Relaxed structures: Li4NH

Films of Li4NH with (001) faces were cut to different thicknesses. Each has the bulk's composition, and bare surfaces. The in-plane lattice was held at the bulk's, and all atoms relaxed.

Li4NH (I41/a), relaxed in LDA (our DFT code):
{"group": "I4_1/a", "origin": 2, "cell": {"a": 4.726, "c": 9.642}, "sites": [["H", "4b", 0, 0.25, 0.625], ["Li", "16f", 0.1923, 0.0418, 0.2819], ["N", "4a", 0, 0.25, 0.125]]}

Li4NH (I41/a), relaxed in PBE+D4 (CP2K):
{"group": "I4_1/a", "origin": 2, "cell": {"a": 4.83, "c": 9.904}, "sites": [["H", "4b", 0, 0.25, 0.625], ["Li", "16f", 0.1901, 0.0409, 0.2842], ["N", "4a", 0, 0.25, 0.125]]}

The (001) surface of Li4NH (I41/a), 4.9 Å film, relaxed in r2SCAN (our DFT code) (doubtful):
12
Lattice="4.8318 0 0 0 4.8318 0 0 0 17.2605" pbc="T T F"
Li 1.437 1.222 6.581
Li 3.395 3.609 6.581
H 0 2.416 7.022
N 2.416 0 7.557
Li 3.967 0.977 8.089
Li 0.865 3.855 8.089
Li 1.551 0.977 9.172
Li 3.281 3.855 9.172
N 0 0 9.703
H 2.416 2.416 10.239
Li 3.853 1.222 10.68
Li 0.979 3.609 10.68

The (001) surface of Li4NH (I41/a), 4.9 Å film, relaxed in PBEsol (VASP):
12
Lattice="4.811 0 0 0 4.811 0 0 0 17.2605" pbc="T T F"
Li 1.426 1.222 6.577
Li 3.385 3.589 6.577
H 0 2.406 7.012
N 2.406 0 7.559
Li 3.957 0.986 8.089
Li 0.854 3.825 8.089
Li 1.551 0.986 9.172
Li 3.26 3.825 9.172
N 0 0 9.701
H 2.406 2.406 10.248
Li 3.831 1.222 10.683
Li 0.98 3.589 10.683

The (001) surface of Li4NH (I41/a), 4.9 Å film, relaxed in LDA (our DFT code):
12
Lattice="4.7261 0 0 0 4.7261 0 0 0 17.2605" pbc="T T F"
Li 1.4 1.205 6.613
Li 3.326 3.521 6.613
H 0 2.363 7.069
N 2.363 0 7.576
Li 3.885 0.969 8.105
Li 0.841 3.758 8.105
Li 1.522 0.969 9.155
Li 3.204 3.758 9.155
N 0 0 9.685
H 2.363 2.363 10.191
Li 3.763 1.205 10.648
Li 0.963 3.521 10.648

The (001) surface of Li4NH (I41/a), 4.9 Å film, relaxed in PBE+D4 (CP2K):
12
Lattice="4.8303 0 0 0 4.8303 0 0 0 17.2605" pbc="T T F"
Li 1.43 1.229 6.54
Li 3.4 3.601 6.54
H 0 2.415 6.992
N 2.415 0 7.542
Li 3.973 1.002 8.072
Li 0.857 3.829 8.072
Li 1.558 1.002 9.189
Li 3.273 3.829 9.189
N 0 0 9.718
H 2.415 2.415 10.269
Li 3.845 1.229 10.72
Li 0.985 3.601 10.72

The (001) surface of Li4NH (I41/a), 7.4 Å film, relaxed in r2SCAN (our DFT code) (doubtful):
18
Lattice="4.8318 0 0 0 4.8318 0 0 0 19.7134" pbc="T T F"
Li 1.41 1.207 6.546
Li 3.422 3.625 6.546
H 0 2.416 7.064
N 2.416 0 7.514
Li 3.923 1.035 8.125
Li 0.909 3.797 8.125
Li 1.531 0.923 9.07
Li 3.301 3.909 9.07
N 0 0 9.857
H 2.416 2.416 9.857
Li 3.909 1.531 10.644
Li 0.923 3.301 10.644
Li 1.035 0.909 11.589
Li 3.797 3.923 11.589
N 0 2.416 12.199
H 2.416 0 12.65
Li 3.625 1.41 13.167
Li 1.207 3.422 13.167

The (001) surface of Li4NH (I41/a), 7.4 Å film, relaxed in PBEsol (VASP):
18
Lattice="4.811 0 0 0 4.811 0 0 0 19.7134" pbc="T T F"
Li 1.399 1.207 6.539
Li 3.412 3.604 6.539
H 0 2.406 7.049
N 2.406 0 7.512
Li 3.913 1.043 8.123
Li 0.898 3.768 8.123
Li 1.53 0.929 9.069
Li 3.281 3.882 9.069
N 0 0 9.857
H 2.406 2.406 9.857
Li 3.882 1.53 10.645
Li 0.929 3.281 10.645
Li 1.043 0.898 11.591
Li 3.768 3.913 11.591
N 0 2.406 12.201
H 2.406 0 12.664
Li 3.604 1.399 13.175
Li 1.207 3.412 13.175

The (001) surface of Li4NH (I41/a), 7.4 Å film, relaxed in LDA (our DFT code):
18
Lattice="4.7261 0 0 0 4.7261 0 0 0 19.7134" pbc="T T F"
Li 1.372 1.192 6.606
Li 3.354 3.535 6.606
H 0 2.363 7.142
N 2.363 0 7.558
Li 3.843 1.021 8.172
Li 0.883 3.705 8.172
Li 1.499 0.917 9.079
Li 3.227 3.809 9.079
N 0 0 9.857
H 2.363 2.363 9.857
Li 3.809 1.499 10.635
Li 0.917 3.227 10.635
Li 1.021 0.883 11.542
Li 3.705 3.843 11.542
N 0 2.363 12.155
H 2.363 0 12.571
Li 3.535 1.372 13.108
Li 1.192 3.354 13.108

The (001) surface of Li4NH (I41/a), 7.4 Å film, relaxed in PBE+D4 (CP2K):
18
Lattice="4.8303 0 0 0 4.8303 0 0 0 19.7134" pbc="T T F"
Li 1.404 1.211 6.493
Li 3.427 3.619 6.493
H 0 2.415 7.011
N 2.415 0 7.488
Li 3.927 1.065 8.087
Li 0.903 3.765 8.087
Li 1.534 0.936 9.069
Li 3.296 3.894 9.069
N 0 0 9.857
H 2.415 2.415 9.857
Li 3.894 1.534 10.644
Li 0.936 3.296 10.644
Li 1.065 0.903 11.626
Li 3.765 3.927 11.626
N 0 2.415 12.225
H 2.415 0 12.702
Li 3.619 1.404 13.22
Li 1.211 3.427 13.22

The (001) surface of Li4NH (I41/a), 9.8 Å film, relaxed in r2SCAN (our DFT code) (doubtful):
24
Lattice="4.8318 0 0 0 4.8318 0 0 0 22.1663" pbc="T T F"
Li 1.407 1.205 6.538
Li 3.425 3.626 6.538
H 0 2.416 7.08
N 2.416 0 7.506
Li 3.925 1.032 8.139
Li 0.906 3.8 8.139
Li 1.528 0.93 9.047
Li 3.304 3.901 9.047
N 0 0 9.848
H 2.416 2.416 9.878
Li 3.855 1.505 10.699
Li 0.977 3.327 10.699
Li 0.977 0.911 11.467
Li 3.855 3.921 11.467
H 2.416 0 12.288
N 0 2.416 12.319
Li 3.304 1.486 13.12
Li 1.528 3.346 13.12
Li 0.906 1.384 14.027
Li 3.925 3.447 14.027
N 2.416 2.416 14.66
H 0 0 15.087
Li 3.425 1.21 15.628
Li 1.407 3.621 15.628

The (001) surface of Li4NH (I41/a), 9.8 Å film, relaxed in PBEsol (VASP):
24
Lattice="4.811 0 0 0 4.811 0 0 0 22.1663" pbc="T T F"
Li 1.395 1.206 6.53
Li 3.416 3.605 6.53
H 0 2.406 7.07
N 2.406 0 7.502
Li 3.915 1.039 8.138
Li 0.896 3.772 8.138
Li 1.526 0.937 9.044
Li 3.285 3.874 9.044
N 0 0 9.847
H 2.406 2.406 9.875
Li 3.828 1.503 10.7
Li 0.983 3.308 10.7
Li 0.983 0.902 11.467
Li 3.828 3.909 11.467
H 2.406 0 12.291
N 0 2.406 12.319
Li 3.285 1.469 13.122
Li 1.526 3.342 13.122
Li 0.896 1.366 14.029
Li 3.915 3.445 14.029
N 2.406 2.406 14.664
H 0 0 15.096
Li 3.416 1.199 15.636
Li 1.395 3.612 15.636

The (001) surface of Li4NH (I41/a), 9.8 Å film, relaxed in LDA (our DFT code):
24
Lattice="4.7261 0 0 0 4.7261 0 0 0 22.1663" pbc="T T F"
Li 1.367 1.19 6.622
Li 3.359 3.536 6.622
H 0 2.363 7.184
N 2.363 0 7.573
Li 3.844 1.017 8.209
Li 0.882 3.709 8.209
Li 1.496 0.925 9.081
Li 3.23 3.801 9.081
N 0 0 9.872
H 2.363 2.363 9.904
Li 3.76 1.472 10.715
Li 0.966 3.254 10.715
Li 0.966 0.891 11.451
Li 3.76 3.835 11.451
H 2.363 0 12.262
N 0 2.363 12.294
Li 3.23 1.438 13.086
Li 1.496 3.288 13.086
Li 0.882 1.346 13.957
Li 3.844 3.38 13.957
N 2.363 2.363 14.593
H 0 0 14.982
Li 3.359 1.173 15.544
Li 1.367 3.553 15.544

The (001) surface of Li4NH (I41/a), 9.8 Å film, relaxed in PBE+D4 (CP2K):
24
Lattice="4.8303 0 0 0 4.8303 0 0 0 22.1663" pbc="T T F"
Li 1.4 1.21 6.476
Li 3.43 3.621 6.476
H 0 2.415 7.022
N 2.415 0 7.469
Li 3.927 1.062 8.091
Li 0.903 3.768 8.091
Li 1.529 0.943 9.034
Li 3.301 3.888 9.034
N 0 0 9.84
H 2.415 2.415 9.854
Li 3.837 1.514 10.679
Li 0.993 3.316 10.679
Li 0.993 0.901 11.487
Li 3.837 3.929 11.487
H 2.415 0 12.312
N 0 2.415 12.326
Li 3.301 1.473 13.133
Li 1.529 3.358 13.133
Li 0.903 1.353 14.075
Li 3.927 3.478 14.075
N 2.415 2.415 14.698
H 0 0 15.144
Li 3.43 1.205 15.691
Li 1.4 3.625 15.691

The (001) surface of Li4NH (I41/a), 12.3 Å film, relaxed in r2SCAN (our DFT code):
30
Lattice="4.8318 0 0 0 4.8318 0 0 0 24.6193" pbc="T T F"
Li 1.405 1.204 6.533
Li 3.427 3.628 6.533
H 0 2.416 7.081
N 2.416 0 7.501
Li 3.925 1.032 8.142
Li 0.907 3.8 8.142
Li 1.526 0.933 9.036
Li 3.306 3.898 9.036
N 0 0 9.842
H 2.416 2.416 9.882
Li 3.852 1.503 10.713
Li 0.98 3.329 10.713
Li 0.984 0.918 11.441
Li 3.848 3.914 11.441
H 2.416 0 12.31
N 0 2.416 12.31
Li 3.334 1.432 13.178
Li 1.498 3.4 13.178
Li 0.913 1.436 13.906
Li 3.919 3.396 13.906
H 0 0 14.737
N 2.416 2.416 14.777
Li 3.349 0.89 15.583
Li 1.483 3.942 15.583
Li 1.384 1.509 16.478
Li 3.448 3.323 16.478
N 2.416 0 17.118
H 0 2.416 17.538
Li 3.62 1.011 18.086
Li 1.212 3.82 18.086

The (001) surface of Li4NH (I41/a), 12.3 Å film, relaxed in PBEsol (VASP):
30
Lattice="4.811 0 0 0 4.811 0 0 0 24.6193" pbc="T T F"
Li 1.393 1.205 6.523
Li 3.418 3.606 6.523
H 0 2.406 7.071
N 2.406 0 7.496
Li 3.915 1.039 8.138
Li 0.896 3.772 8.138
Li 1.525 0.94 9.033
Li 3.286 3.871 9.033
N 0 0 9.84
H 2.406 2.406 9.879
Li 3.826 1.501 10.711
Li 0.985 3.31 10.711
Li 0.99 0.908 11.441
Li 3.821 3.903 11.441
H 2.406 0 12.31
N 0 2.406 12.31
Li 3.313 1.416 13.178
Li 1.498 3.395 13.178
Li 0.904 1.421 13.908
Li 3.907 3.39 13.908
H 0 0 14.74
N 2.406 2.406 14.779
Li 3.346 0.881 15.586
Li 1.465 3.93 15.586
Li 1.366 1.509 16.481
Li 3.445 3.302 16.481
N 2.406 0 17.123
H 0 2.406 17.548
Li 3.611 1.013 18.096
Li 1.2 3.798 18.096

The (001) surface of Li4NH (I41/a), 12.3 Å film, relaxed in LDA (our DFT code):
30
Lattice="4.7261 0 0 0 4.7261 0 0 0 24.6193" pbc="T T F"
Li 1.365 1.189 6.641
Li 3.361 3.537 6.641
H 0 2.363 7.211
N 2.363 0 7.592
Li 3.844 1.017 8.235
Li 0.882 3.709 8.235
Li 1.494 0.928 9.094
Li 3.232 3.798 9.094
N 0 0 9.89
H 2.363 2.363 9.935
Li 3.758 1.469 10.753
Li 0.968 3.257 10.753
Li 0.975 0.898 11.451
Li 3.752 3.828 11.451
H 2.363 0 12.31
N 0 2.363 12.31
Li 3.261 1.388 13.169
Li 1.465 3.338 13.169
Li 0.894 1.395 13.866
Li 3.832 3.331 13.866
H 0 0 14.685
N 2.363 2.363 14.729
Li 3.291 0.869 15.525
Li 1.435 3.857 15.525
Li 1.346 1.481 16.384
Li 3.38 3.245 16.384
N 2.363 0 17.028
H 0 2.363 17.408
Li 3.552 0.998 17.979
Li 1.174 3.728 17.979

The (001) surface of Li4NH (I41/a), 12.3 Å film, relaxed in PBE+D4 (CP2K):
30
Lattice="4.8303 0 0 0 4.8303 0 0 0 24.6193" pbc="T T F"
Li 1.398 1.208 6.462
Li 3.432 3.622 6.462
H 0 2.415 7.015
N 2.415 0 7.455
Li 3.928 1.061 8.084
Li 0.903 3.769 8.084
Li 1.528 0.946 9.014
Li 3.302 3.884 9.014
N 0 0 9.824
H 2.415 2.415 9.853
Li 3.835 1.511 10.683
Li 0.996 3.319 10.683
Li 1 0.908 11.449
Li 3.831 3.922 11.449
H 2.415 0 12.31
N 0 2.415 12.31
Li 3.323 1.415 13.17
Li 1.507 3.415 13.17
Li 0.904 1.419 13.936
Li 3.926 3.411 13.936
H 0 0 14.766
N 2.415 2.415 14.796
Li 3.361 0.887 15.605
Li 1.469 3.944 15.605
Li 1.354 1.513 16.535
Li 3.477 3.318 16.535
N 2.415 0 17.164
H 0 2.415 17.604
Li 3.624 1.017 18.158
Li 1.207 3.814 18.158
